Relaxed structures: Ga3PAs2

Films of Ga3PAs2 with (100) faces were cut to different thicknesses. Each has the bulk's composition, and bare surfaces. Indices refer to the conventional cell of the ordered crystal (Imm2). On the cubic axes of the simpler crystal in which P and As aren't told apart, (100) is of the type {110}. The in-plane lattice was held at the bulk's, and all atoms relaxed.

The (100) surface of Ga3PAs2 (Imm2), 3.9 Å film, relaxed in PBEsol:
12
Lattice="11.8446 0 0 0 5.5816 0 0 0 14.9748" pbc="T T F"
As 1.994 1.608 6.204
As 9.85 1.608 6.204
P 5.922 1.609 6.39
Ga 0 2.601 7.17
Ga 3.976 2.566 7.237
Ga 7.869 2.566 7.237
Ga 1.946 5.357 7.738
Ga 9.898 5.357 7.738
Ga 5.922 5.392 7.805
P 0 4.4 8.585
As 3.928 4.399 8.771
As 7.917 4.399 8.771
